Relaxed structures: ZnSiN2

Films of ZnSiN2 with (11-20) faces were cut to different thicknesses. Each has the bulk's composition, and bare surfaces. Indices refer to the conventional cell of the ordered crystal (P3m1). The in-plane lattice was held at the bulk's, and all atoms relaxed.

The (11-20) surface of ZnSiN2 (P3m1), 10.7 Å film, relaxed in PBE:
28
Lattice="5.2663 0 0 0 5.3181 0 0 0 22.211" pbc="T T F"
N 1.693 0.801 6.169
Zn 2.652 2.457 6.513
Si 0.214 1.098 6.817
N 4.601 2.55 6.823
Zn 2.582 5.302 7.844
N 1.78 3.525 7.894
Si 0.093 3.546 8.032
N 4.745 5.308 8.095
N 1.818 0.896 9.477
Zn 2.627 2.714 9.522
Si 0.144 0.923 9.603
N 4.783 2.701 9.636
N 4.782 0.041 11.105
Zn 2.622 0.071 11.105
Si 0.168 3.568 11.105
N 1.845 3.583 11.105
Si 0.144 0.923 12.608
N 4.783 2.701 12.575
N 1.818 0.896 12.734
Zn 2.627 2.714 12.689
N 4.745 5.308 14.116
Si 0.093 3.546 14.179
N 1.78 3.525 14.317
Zn 2.582 5.302 14.367
Si 0.214 1.098 15.394
N 4.601 2.55 15.388
Zn 2.652 2.457 15.698
N 1.693 0.801 16.042

The (11-20) surface of ZnSiN2 (P3m1), 13.8 Å film, relaxed in PBE:
36
Lattice="5.2663 0 0 0 5.3181 0 0 0 25.2813" pbc="T T F"
N 1.663 0.786 6.158
Zn 2.628 2.438 6.507
Si 0.196 1.084 6.834
N 4.575 2.532 6.85
Zn 2.568 5.285 7.823
N 1.76 3.513 7.884
Si 0.076 3.535 8.046
N 4.726 5.293 8.111
N 1.804 0.889 9.445
Zn 2.619 2.699 9.503
Si 0.136 0.913 9.617
N 4.77 2.69 9.667
N 4.787 0.037 11.134
Zn 2.637 0.062 11.054
Si 0.175 3.57 11.121
N 1.845 3.583 11.074
Si 0.179 0.926 12.641
N 1.848 0.924 12.641
Zn 2.663 2.72 12.641
N 4.801 2.7 12.641
N 4.787 0.037 14.147
Zn 2.637 0.062 14.227
Si 0.175 3.57 14.16
N 1.845 3.583 14.208
N 4.77 2.69 15.614
Si 0.136 0.913 15.664
N 1.804 0.889 15.836
Zn 2.619 2.699 15.778
Si 0.076 3.535 17.235
N 4.726 5.293 17.17
N 1.76 3.513 17.397
Zn 2.568 5.285 17.459
Si 0.196 1.084 18.447
N 4.575 2.532 18.431
Zn 2.628 2.438 18.774
N 1.663 0.786 19.124
